Computed properties of InAl2As2Sb (P3m1)

This crystal was built from GaAl2As2Sb (P3m1; itself made from AlAs by substitution) by replacing Ga by In.

Method
The geometry is from PBEsol (VASP, 520 eV cutoff) under symmetry constraints. Single-point runs followed with the hybrid HSEsol (VASP) and SCAN (GPAW). Values from the machine-learned potential PET-OMat-S follow a separate relaxation.

Computing times, on virtual CPUs of a shared server
Method | k-points | One run
PBEsol (VASP) | 11×11×4 | not given
SCAN (GPAW) | 11×11×4 | 15 min on 2 CPUs
HSEsol (VASP) | 6×6×2 | not given
PET-OMat-S | n/a | under 1 s on 1 CPU
One run is the wall time to compute the 6-atom cell from scratch, at fixed geometry with those k-points, plus any analysis of its bands, orbitals and charges, which differs between methods.

Structure
The crystal is trigonal, P3m1 (No. 156), with a = 4.229 Å, c = 10.338 Å. Its sites are Al 1a (0, 0, 0.9808), 1b (1/3, 2/3, 0.6725); In 1c (2/3, 1/3, 0.3453); As 1b (1/3, 2/3, 0.4354), 1a (0, 0, 0.7421); Sb 1c (2/3, 1/3, 0.0740). In has 3 As at 2.61 and 1 Sb at 2.80 Å.

Properties
Band gap (eV): PBEsol gives 0.28, HSEsol gives 1.02, SCAN gives 0.65
Formation energy (eV/atom): PBEsol gives −0.238, PET-OMat-S gives −0.275
Volume per atom (Å³): PBEsol gives 26.68, PET-OMat-S gives 27.64
Bulk modulus (GPa): PET-OMat-S gives 54

The PBEsol gap is so narrow that the bands may be crossed or inverted.

Stability
At 0 K, PET-OMat-S finds no imaginary vibration in a supercell of 24 atoms.